Computed properties of La2Y3Bi4Sb (Imm2)

This crystal was modelled from La5As4Sb (Immm) by replacing As by Bi, then replacing 60% of the La by Y in an ordered pattern.

Structure relaxed by r2SCAN in the program VASP. Relaxed separately: PBEsol (VASP) and the machine-learned potential MACE-MPA-0.

Computing times, on virtual CPUs of a shared Intel Xeon server
Method | k-points | One run
r2SCAN (VASP) | 7×7×7 | 7.6 min on 16 CPUs
PBEsol (VASP) | 7×7×7 | 2.7 min on 8 CPUs
SCAN (VASP) | 7×7×7 | 13 min on 6 CPUs
HLE17 (VASP) | 7×7×7 | 38 min on 8 CPUs
MACE-MPA-0 | n/a | under 1 s on 1 CPU
One run is the wall time to compute the 10-atom cell from scratch, at fixed geometry with those k-points, plus any analysis of its bands, orbitals and charges, which differs between methods.

The density of states is a broadened average over interpolated bands, and can be 20% or more from the value at the Fermi level itself. The k-mesh alone can make changes of about 3% in the density of states, so its trend here is hardly resolved.

Formation energy (eV/atom): r2SCAN gives −1.247, PBEsol gives −1.029, MACE-MPA-0 gives −1.007
Volume per atom (Å³): r2SCAN gives 33.37, PBEsol gives 31.95, MACE-MPA-0 gives 33.58
Bulk modulus (GPa): MACE-MPA-0 gives 49
Density of states within 0.4 eV of E_F (states/eV per atom): r2SCAN gives 0.13, PBEsol gives 0.20

It has no band gap in r2SCAN, and the states at the Fermi level are mainly Bi p and Y d.

At 0 K, MACE-MPA-0 finds no imaginary vibration in a supercell of 40 atoms. Its r2SCAN energy of mixing from La5Bi4Sb and Y5Bi4Sb in the Immm structure is +20 meV/atom.

The crystal is orthorhombic (Imm2). Its primitive cell in POSCAR format:
La2Y3Bi4Sb
1.0
-4.551 0 0
0 6.4517 0
2.2755 -3.2259 -11.3666
Bi Sb La Y
4 1 2 3
Direct
0.4 0.9 0.8001
0.6057 0.1057 0.2115
0.1933 0.6933 0.3867
0.8018 0.3018 0.6036
0.9992 0.4992 0.9983
0.0027 0.0027 0.0054
0.7969 0.7969 0.5938
0.2023 0.2023 0.4047
0.5959 0.5959 0.1918
0.4021 0.4021 0.8043